Relaxed structures: InAlO3

In InAlO3, every O atom was replaced by S or Se. Each began in the structure of InAlO3, and the atoms and the lattice relaxed within its symmetry.

InAlO3 (Cm), relaxed in SCAN (VASP):
{"group": "Cm", "cell": {"a": 12.03, "b": 3.127, "c": 5.895, "beta": 95.93}, "sites": [["Al", "2a", 0.1056, 0, 0.8268], ["Al", "2a", 0.1516, 0.5, 0.3425], ["In", "2a", 0.3561, 0, 0.6155], ["In", "2a", 0.4307, 0.5, 0.1414], ["O", "2a", 0.0262, 0.5, 0.815], ["O", "2a", 0.1378, 0, 0.1301], ["O", "2a", 0.163, 0, 0.5633], ["O", "2a", 0.306, 0.5, 0.3729], ["O", "2a", 0.3271, 0.5, 0.8503], ["O", "2a", 0.4958, 0, 0.3421]]}

InAlS3 (Cm), relaxed in r2SCAN (VASP):
{"group": "Cm", "cell": {"a": 15.827, "b": 3.757, "c": 7.223, "beta": 100.93}, "sites": [["Al", "2a", 0.0919, 0, 0.8038], ["Al", "2a", 0.1599, 0.5, 0.3104], ["In", "2a", 0.3394, 0, 0.6623], ["In", "2a", 0.4219, 0.5, 0.1733], ["S", "2a", 0.0094, 0.5, 0.3058], ["S", "2a", 0.0094, 0.5, 0.7885], ["S", "2a", 0.1647, 0, 0.5555], ["S", "2a", 0.1684, 0, 0.1058], ["S", "2a", 0.3162, 0.5, 0.8865], ["S", "2a", 0.3188, 0.5, 0.4082]]}

InAlS3 (Cm), relaxed in PBEsol (VASP):
{"group": "Cm", "cell": {"a": 15.674, "b": 3.734, "c": 7.177, "beta": 100.64}, "sites": [["Al", "2a", 0.3401, 0, 0.6901], ["Al", "2a", 0.4077, 0.5, 0.1948], ["In", "2a", 0.0769, 0, 0.8339], ["In", "2a", 0.1603, 0.5, 0.341], ["S", "2a", 0.1808, 0, 0.5945], ["S", "2a", 0.1868, 0, 0.1162], ["S", "2a", 0.3282, 0.5, 0.8944], ["S", "2a", 0.3362, 0.5, 0.4477], ["S", "2a", 0.4911, 0, 0.6863], ["S", "2a", 0.4919, 0, 0.201]]}

InAlS3 (Cm), relaxed in SCAN (VASP):
{"group": "Cm", "cell": {"a": 15.807, "b": 3.748, "c": 7.205, "beta": 100.89}, "sites": [["Al", "2a", 0.0917, 0, 0.8048], ["Al", "2a", 0.1602, 0.5, 0.3106], ["In", "2a", 0.3382, 0, 0.6611], ["In", "2a", 0.4223, 0.5, 0.1725], ["S", "2a", 0.0092, 0.5, 0.7886], ["S", "2a", 0.0096, 0.5, 0.3061], ["S", "2a", 0.1647, 0, 0.5559], ["S", "2a", 0.169, 0, 0.1061], ["S", "2a", 0.3162, 0.5, 0.8867], ["S", "2a", 0.3189, 0.5, 0.4077]]}

InAlSe3 (Cm), relaxed in r2SCAN (VASP):
{"group": "Cm", "cell": {"a": 16.713, "b": 3.937, "c": 7.603, "beta": 100.87}, "sites": [["Al", "2a", 0.0907, 0, 0.8035], ["Al", "2a", 0.1589, 0.5, 0.3075], ["In", "2a", 0.3396, 0, 0.6591], ["In", "2a", 0.4227, 0.5, 0.1685], ["Se", "2a", 0.0071, 0.5, 0.7993], ["Se", "2a", 0.0086, 0.5, 0.314], ["Se", "2a", 0.1648, 0, 0.5547], ["Se", "2a", 0.1731, 0, 0.103], ["Se", "2a", 0.3149, 0.5, 0.8844], ["Se", "2a", 0.3195, 0.5, 0.406]]}

InAlSe3 (Cm), relaxed in PBEsol (VASP):
{"group": "Cm", "cell": {"a": 16.496, "b": 3.918, "c": 7.567, "beta": 100.77}, "sites": [["Al", "2a", 0.0913, 0, 0.8046], ["Al", "2a", 0.1593, 0.5, 0.3055], ["In", "2a", 0.3396, 0, 0.6572], ["In", "2a", 0.4234, 0.5, 0.1624], ["Se", "2a", 0.0057, 0.5, 0.8105], ["Se", "2a", 0.0084, 0.5, 0.3206], ["Se", "2a", 0.1635, 0, 0.5507], ["Se", "2a", 0.1778, 0, 0.1023], ["Se", "2a", 0.3111, 0.5, 0.8817], ["Se", "2a", 0.32, 0.5, 0.4044]]}

InAlSe3 (Cm), relaxed in SCAN (VASP):
{"group": "Cm", "cell": {"a": 16.688, "b": 3.929, "c": 7.591, "beta": 100.98}, "sites": [["Al", "2a", 0.3416, 0, 0.6921], ["Al", "2a", 0.4088, 0.5, 0.1971], ["In", "2a", 0.0786, 0, 0.8315], ["In", "2a", 0.1584, 0.5, 0.3402], ["Se", "2a", 0.1806, 0, 0.5932], ["Se", "2a", 0.1856, 0, 0.1172], ["Se", "2a", 0.3266, 0.5, 0.8965], ["Se", "2a", 0.3353, 0.5, 0.4462], ["Se", "2a", 0.4922, 0, 0.6869], ["Se", "2a", 0.4924, 0, 0.1991]]}
